Relaxed structures: Ti2SiGe3

In Ti2SiGe3, every Ti atom was replaced by Zr, Hf or Ta. Each began in the structure of Ti2SiGe3, and the atoms and the lattice relaxed within its symmetry.

Zr2SiGe3 (C2), relaxed in r2SCAN (VASP):
{"group": "C2", "cell": {"a": 5.225, "b": 8.921, "c": 5.25, "beta": 119.82}, "sites": [["Ge", "2a", 0, 0.1592, 0], ["Ge", "2b", 0, 0.5897, 0.5], ["Ge", "2b", 0, 0.9077, 0.5], ["Si", "2a", 0, 0.8424, 0], ["Zr", "2a", 0, 0.4997, 0], ["Zr", "2b", 0, 0.2514, 0.5]]}

Zr2SiGe3 (C2), relaxed in PBEsol (GPAW):
{"group": "C2", "cell": {"a": 5.173, "b": 8.807, "c": 5.223, "beta": 119.66}, "sites": [["Ge", "2a", 0, 0.8385, 0], ["Ge", "2b", 0, 0.5903, 0.5], ["Ge", "2b", 0, 0.9123, 0.5], ["Si", "2a", 0, 0.16, 0], ["Zr", "2a", 0, 0.4999, 0], ["Zr", "2b", 0, 0.249, 0.5]]}

Hf2SiGe3 (C2), relaxed in PBEsol (GPAW):
{"group": "C2", "cell": {"a": 5.136, "b": 8.752, "c": 5.194, "beta": 119.63}, "sites": [["Ge", "2a", 0, 0.839, 0], ["Ge", "2b", 0, 0.5906, 0.5], ["Ge", "2b", 0, 0.912, 0.5], ["Hf", "2a", 0, 0.5, 0], ["Hf", "2b", 0, 0.2488, 0.5], ["Si", "2a", 0, 0.1597, 0]]}

Ta2SiGe3 (C2), relaxed in PBEsol (GPAW):
{"group": "C2", "cell": {"a": 4.912, "b": 8.625, "c": 5.044, "beta": 119.06}, "sites": [["Ge", "2a", 0, 0.1567, 0], ["Ge", "2b", 0, 0.5916, 0.5], ["Ge", "2b", 0, 0.9061, 0.5], ["Si", "2a", 0, 0.8444, 0], ["Ta", "2a", 0, 0.4989, 0], ["Ta", "2b", 0, 0.2522, 0.5]]}

Zr2SiGe3 (C2), held on the lattice of Ti2SiGe3, relaxed in r2SCAN (VASP):
{"group": "C2", "cell": {"a": 4.974, "b": 8.535, "c": 5.004, "beta": 119.72}, "sites": [["Ge", "2a", 0, 0.1596, 0], ["Ge", "2b", 0, 0.5895, 0.5], ["Ge", "2b", 0, 0.9081, 0.5], ["Si", "2a", 0, 0.8418, 0], ["Zr", "2a", 0, 0.4997, 0], ["Zr", "2b", 0, 0.2512, 0.5]]}

Zr2SiGe3 (C2), held on the lattice of Ti2SiGe3, relaxed in PBEsol (GPAW):
{"group": "C2", "cell": {"a": 4.941, "b": 8.451, "c": 4.99, "beta": 119.64}, "sites": [["Ge", "2a", 0, 0.1614, 0], ["Ge", "2b", 0, 0.5879, 0.5], ["Ge", "2b", 0, 0.9098, 0.5], ["Si", "2a", 0, 0.84, 0], ["Zr", "2a", 0, 0.5, 0], ["Zr", "2b", 0, 0.251, 0.5]]}
